Crystal record: Cd4SnSiO8 (C2/m)

Cd4SnSiO8 was built from Cd2SnO4 (Imma) by replacing 50% of the Sn by Si in an ordered pattern.

The geometry is from PBEsol (VASP, 520 eV cutoff) under symmetry constraints. Single-point runs followed with the hybrid HSE06@PBE (GPAW). Values from the machine-learned potential SevenNet-0 follow a separate relaxation.

Computing times, on virtual CPUs of a shared server
Method | k-points | One run
PBEsol (VASP) | 5×5×5 | not given
mBJ (VASP) | 5×5×5 | not given
HSE06@PBE (GPAW) | 3×3×3 | 8.8 min on 4 CPUs
SevenNet-0 | n/a | under 1 s on 1 CPU
One run is the wall time to compute the 14-atom cell from scratch, at fixed geometry with those k-points, plus any analysis of its bands, orbitals and charges, which differs between methods.

Property | Method and value
Band gap (eV) | PBEsol gives 0.31, HSE06@PBE gives 1.81
Formation energy (eV/atom) | PBEsol gives −1.534, SevenNet-0 gives −1.485
Volume per atom (Å³) | PBEsol gives 12.97, SevenNet-0 gives 13.53
Bulk modulus (GPa) | SevenNet-0 gives 129
Harmonic-mean electron mass (m_e) | PBEsol gives 0.183

In PBEsol the gap is direct; the valence edge is mainly O p; the conduction edge is mainly Cd s and O s.

At 0 K, SevenNet-0 finds no imaginary vibration at the zone centre. Its PBEsol energy of mixing from Cd2SnO4 and Cd2SiO4 in the Imma structure is +19 meV/atom.

The crystal is monoclinic (C2/m). Its primitive cell in extended XYZ format, in Å:
14
Lattice="-3.1347 3.0713 4.6713 3.1347 -3.1118 4.6989 3.1347 3.1118 -4.6989" pbc="T T T"
O 1.831 1.4 -0.009
O 4.438 1.4 -0.009
O 3.135 3.057 -2.026
O 0 3.082 2.901
O 3.135 -0.011 1.77
O 0 0.015 6.697
O -1.303 1.671 4.68
O 1.303 1.671 4.68
Cd 0 1.562 1.284
Cd 1.567 1.556 -2.349
Cd 1.567 -1.556 2.349
Cd 3.135 1.509 3.387
Si 3.135 0 0
Sn 0 -0.02 4.685